Relaxed structures: AuPSSe

In AuPSSe at 3 GPa, every P atom was replaced by As or Bi. Each began in the structure of AuPSSe, and the atoms and the lattice relaxed at 3 GPa within its symmetry.

AuPSSe (R3m), at 3 GPa, relaxed in PBEsol (VASP) (doubtful):
{"group": "R3m", "cell": {"a": 3.503, "c": 22.408}, "sites": [["Au", "3a", 0, 0, 0.9637], ["P", "3a", 0, 0, 0.4699], ["S", "3a", 0, 0, 0.8626], ["Se", "3a", 0, 0, 0.0706]]}
